Relaxed structures: ZrTi2SnS8

In ZrTi2SnS8, one Sn atom in 4 was replaced by Ga, Nb or Sb. All runs used one cell of 48 atoms, in which the atoms and the lattice relaxed.

ZrTi2SnS8 (P2/m), relaxed in r2SCAN+D3(BJ):
{"group": "P2/m", "cell": {"a": 6.146, "b": 3.545, "c": 11.63, "beta": 90.76}, "sites": [["S", "2m", 0.3301, 0, 0.8846], ["S", "2m", 0.3366, 0, 0.3703], ["S", "2n", 0.1638, 0.5, 0.6306], ["S", "2n", 0.1693, 0.5, 0.1161], ["Sn", "1h", 0.5, 0.5, 0.5], ["Ti", "1a", 0, 0, 0], ["Ti", "1e", 0.5, 0.5, 0], ["Zr", "1c", 0, 0, 0.5]]}

ZrTi2SnS8 (P2/m), relaxed in rVV10:
{"group": "P2/m", "cell": {"a": 6.238, "b": 3.59, "c": 11.576, "beta": 90.9}, "sites": [["S", "2m", 0.3295, 0, 0.8831], ["S", "2m", 0.3329, 0, 0.3672], ["S", "2n", 0.1612, 0.5, 0.6331], ["S", "2n", 0.1699, 0.5, 0.1177], ["Sn", "1h", 0.5, 0.5, 0.5], ["Ti", "1a", 0, 0, 0], ["Ti", "1e", 0.5, 0.5, 0], ["Zr", "1c", 0, 0, 0.5]]}

Ga substituting for Sn in ZrTi2SnS8 (P2/m), 1 in 4, relaxed in r2SCAN+D3(BJ):
{"group": "C2/m", "cell": {"a": 12.271, "b": 14.136, "c": 12.901, "beta": 117.56}, "sites": [["Ga", "2c", 0, 0, 0.5], ["S", "4i", 0.0259, 0.5, 0.8821], ["S", "4i", 0.026, 0, 0.882], ["S", "4i", 0.2338, 0, 0.6338], ["S", "4i", 0.2338, 0.5, 0.6309], ["S", "8j", 0.014, 0.1195, 0.3722], ["S", "8j", 0.0175, 0.374, 0.3696], ["S", "8j", 0.0259, 0.2498, 0.882], ["S", "8j", 0.2236, 0.375, 0.1174], ["S", "8j", 0.2237, 0.125, 0.1174], ["S", "8j", 0.2359, 0.252, 0.6333], ["Sn", "2d", 0, 0.5, 0.5], ["Sn", "4h", 0, 0.2485, 0.5], ["Ti", "4e", 0.25, 0.25, 0], ["Ti", "4g", 0, 0.1247, 0], ["Ti", "4g", 0, 0.3746, 0], ["Ti", "4i", 0.2494, 0.5, 0.9997], ["Zr", "8j", 0.2446, 0.1239, 0.5015]]}

Ga substituting for Sn in ZrTi2SnS8 (P2/m), 1 in 4, relaxed in rVV10:
{"group": "C2/m", "cell": {"a": 12.446, "b": 14.32, "c": 12.924, "beta": 117.75}, "sites": [["Ga", "2c", 0, 0, 0.5], ["S", "4i", 0.0256, 0.5, 0.8809], ["S", "4i", 0.0258, 0, 0.8808], ["S", "4i", 0.2358, 0.5, 0.6322], ["S", "4i", 0.2381, 0, 0.6371], ["S", "8j", 0.0141, 0.1189, 0.3702], ["S", "8j", 0.0175, 0.3738, 0.3671], ["S", "8j", 0.0257, 0.2497, 0.8807], ["S", "8j", 0.2237, 0.375, 0.1184], ["S", "8j", 0.2239, 0.125, 0.1186], ["S", "8j", 0.2384, 0.2524, 0.6352], ["Sn", "2d", 0, 0.5, 0.5], ["Sn", "4h", 0, 0.2486, 0.5], ["Ti", "4e", 0.25, 0.25, 0], ["Ti", "4g", 0, 0.1241, 0], ["Ti", "4g", 0, 0.374, 0], ["Ti", "4i", 0.2484, 0.5, 0.9988], ["Zr", "8j", 0.2446, 0.1238, 0.5023]]}

Nb substituting for Sn in ZrTi2SnS8 (P2/m), 1 in 4, relaxed in r2SCAN+D3(BJ):
{"group": "C2/m", "cell": {"a": 12.25, "b": 14.182, "c": 13.064, "beta": 117.7}, "sites": [["Nb", "2c", 0, 0, 0.5], ["S", "4i", 0.025, 0.5, 0.883], ["S", "4i", 0.0255, 0, 0.8832], ["S", "4i", 0.2243, 0, 0.6263], ["S", "4i", 0.2345, 0.5, 0.6332], ["S", "8j", 0.0122, 0.1219, 0.3717], ["S", "8j", 0.0217, 0.3772, 0.3707], ["S", "8j", 0.0254, 0.25, 0.8832], ["S", "8j", 0.2243, 0.1251, 0.1164], ["S", "8j", 0.2244, 0.3753, 0.1164], ["S", "8j", 0.235, 0.2486, 0.631], ["Sn", "2d", 0, 0.5, 0.5], ["Sn", "4h", 0, 0.2543, 0.5], ["Ti", "4e", 0.25, 0.25, 0], ["Ti", "4g", 0, 0.1245, 0], ["Ti", "4g", 0, 0.3746, 0], ["Ti", "4i", 0.249, 0.5, 0.9988], ["Zr", "8j", 0.2437, 0.1245, 0.4943]]}

Nb substituting for Sn in ZrTi2SnS8 (P2/m), 1 in 4, relaxed in rVV10:
{"group": "C2/m", "cell": {"a": 12.426, "b": 14.379, "c": 13.077, "beta": 118.06}, "sites": [["Nb", "2c", 0, 0, 0.5], ["S", "4i", 0.0221, 0.5, 0.8808], ["S", "4i", 0.0248, 0, 0.8819], ["S", "4i", 0.2245, 0, 0.6278], ["S", "4i", 0.2369, 0.5, 0.635], ["S", "8j", 0.0114, 0.1205, 0.3693], ["S", "8j", 0.0226, 0.3777, 0.3679], ["S", "8j", 0.0246, 0.2488, 0.8813], ["S", "8j", 0.2241, 0.3756, 0.1166], ["S", "8j", 0.2251, 0.1254, 0.1179], ["S", "8j", 0.2385, 0.2486, 0.6335], ["Sn", "2d", 0, 0.5, 0.5], ["Sn", "4h", 0, 0.2548, 0.5], ["Ti", "4e", 0.25, 0.25, 0], ["Ti", "4g", 0, 0.1192, 0], ["Ti", "4g", 0, 0.3676, 0], ["Ti", "4i", 0.2373, 0.5, 0.99], ["Zr", "8j", 0.2428, 0.1246, 0.4939]]}

Sb substituting for Sn in ZrTi2SnS8 (P2/m), 1 in 4, relaxed in r2SCAN+D3(BJ):
{"group": "C2/m", "cell": {"a": 12.346, "b": 14.15, "c": 13.12, "beta": 117.69}, "sites": [["S", "4i", 0.0258, 0.5, 0.8838], ["S", "4i", 0.0261, 0, 0.884], ["S", "4i", 0.2303, 0, 0.6271], ["S", "4i", 0.2327, 0.5, 0.6321], ["S", "8j", 0.0178, 0.3748, 0.3699], ["S", "8j", 0.0188, 0.1244, 0.3696], ["S", "8j", 0.0261, 0.2501, 0.8839], ["S", "8j", 0.2233, 0.125, 0.1154], ["S", "8j", 0.2234, 0.375, 0.1154], ["S", "8j", 0.233, 0.2484, 0.6306], ["Sb", "2c", 0, 0, 0.5], ["Sn", "2d", 0, 0.5, 0.5], ["Sn", "4h", 0, 0.2498, 0.5], ["Ti", "4e", 0.25, 0.25, 0], ["Ti", "4g", 0, 0.1258, 0], ["Ti", "4g", 0, 0.3758, 0], ["Ti", "4i", 0.2485, 0, 0.9991], ["Zr", "8j", 0.2483, 0.3744, 0.5024]]}

Sb substituting for Sn in ZrTi2SnS8 (P2/m), 1 in 4, relaxed in rVV10:
{"group": "C2/m", "cell": {"a": 12.535, "b": 14.357, "c": 13.114, "beta": 117.96}, "sites": [["S", "4i", 0.0228, 0, 0.8815], ["S", "4i", 0.0245, 0.5, 0.8821], ["S", "4i", 0.2332, 0, 0.6292], ["S", "4i", 0.2351, 0.5, 0.6347], ["S", "8j", 0.0183, 0.375, 0.3673], ["S", "8j", 0.019, 0.125, 0.3663], ["S", "8j", 0.0255, 0.2515, 0.8817], ["S", "8j", 0.2224, 0.1247, 0.1152], ["S", "8j", 0.224, 0.3748, 0.1167], ["S", "8j", 0.2353, 0.2482, 0.6328], ["Sb", "2c", 0, 0, 0.5], ["Sn", "2d", 0, 0.5, 0.5], ["Sn", "4h", 0, 0.25, 0.5], ["Ti", "4e", 0.25, 0.25, 0], ["Ti", "4g", 0, 0.134, 0], ["Ti", "4g", 0, 0.3818, 0], ["Ti", "4i", 0.2345, 0, 0.989], ["Zr", "8j", 0.2489, 0.3744, 0.5032]]}
